Relaxed structures: GeSi5N8

In GeSi5N8, one N atom in 16 (next to 4 Si) was replaced by C, O or S. All runs used one cell of 28 atoms, in which the atoms and the lattice relaxed.

GeSi5N8 (R-3m), relaxed in r2SCAN (VASP):
{"group": "R-3m", "cell": {"a": 5.519, "c": 13.58}, "sites": [["Ge", "3b", 0, 0, 0.5], ["N", "6c", 0, 0, 0.2563], ["N", "18h", 0.014, 0.507, 0.2558], ["Si", "6c", 0, 0, 0.1236], ["Si", "9e", 0, 0.5, 0]]}

C substituting for N (next to 4 Si) in GeSi5N8 (R-3m), 1 in 16, spin-polarized, relaxed in r2SCAN (VASP):
28
Lattice="5.5227 0 0 -2.7614 4.7828 0 -2.7614 1.5943 9.1451" pbc="T T T"
N 1.437 0.83 1.062
N 4.086 0.83 1.062
N 2.761 3.123 1.062
C 0 3.189 1.101
Si -2.761 4.783 1.704
Ge 2.761 1.594 2.292
Si 0 3.189 2.945
N -1.45 2.352 3.54
N 1.45 2.352 3.54
N -2.761 4.783 3.519
N 0 4.862 3.54
Si 1.386 0.8 4.579
Si 4.137 0.8 4.579
Si 2.761 3.182 4.579
N 0 1.527 5.636
N 2.761 1.594 5.639
N -1.439 4.019 5.636
N 1.439 4.019 5.636
Si 0 3.189 6.256
Ge -2.761 4.783 6.847
Si 2.761 1.594 7.426
N -2.761 3.249 8.054
N 0 3.189 8.08
N -4.09 5.55 8.054
N -1.433 5.55 8.054
Si 0 1.597 9.109
Si -1.378 3.984 9.109
Si 1.378 3.984 9.109

O substituting for N (next to 4 Si) in GeSi5N8 (R-3m), 1 in 16, relaxed in r2SCAN (VASP):
28
Lattice="5.5366 0 0 -2.7683 4.7948 0 -2.7683 1.5983 9.0876" pbc="T T T"
N 1.442 0.833 1.038
N 4.094 0.833 1.038
N 2.768 3.13 1.038
O 0 3.197 1.117
Si -2.768 4.795 1.67
Ge 2.768 1.598 2.272
Si 0 3.197 2.975
N -1.441 2.364 3.496
N 1.441 2.364 3.496
N -2.768 4.795 3.486
N 0 4.861 3.496
Si -2.768 3.199 4.546
Si -4.15 5.593 4.546
Si -1.386 5.593 4.546
N 0 1.53 5.598
N 2.768 1.598 5.609
N -1.443 4.03 5.598
N 1.443 4.03 5.598
Si 0 3.197 6.172
Ge -2.768 4.795 6.804
Si 2.768 1.598 7.422
N 0 3.197 8.003
N -2.768 3.275 8.06
N -4.085 5.555 8.06
N -1.452 5.555 8.06
Si 0 1.645 9.038
Si -1.344 3.972 9.038
Si 1.344 3.972 9.038

S substituting for N (next to 4 Si) in GeSi5N8 (R-3m), 1 in 16, relaxed in r2SCAN (VASP):
28
Lattice="5.6043 0 0 -2.8021 4.8534 0 -2.8021 1.6178 9.2432" pbc="T T T"
N 1.471 0.849 1.013
N 4.133 0.849 1.013
N 2.802 3.154 1.013
S 0 3.236 1.249
Si -2.802 4.853 1.669
Ge 2.802 1.618 2.278
Si 0 3.236 3.408
N -2.802 4.853 3.531
N -1.499 2.37 3.619
N 1.499 2.37 3.619
N 0 4.967 3.619
Si 1.41 0.814 4.64
Si 4.194 0.814 4.64
Si 2.802 3.225 4.64
N 0 1.539 5.685
N 2.802 1.618 5.731
N -1.469 4.084 5.685
N 1.469 4.084 5.685
Si 0 3.236 6.224
Ge -2.802 4.853 6.913
Si 2.802 1.618 7.508
N 0 3.236 8.088
N -2.802 3.303 8.14
N -4.145 5.629 8.14
N -1.46 5.629 8.14
Si 0 1.696 9.127
Si -1.333 4.005 9.127
Si 1.333 4.005 9.127
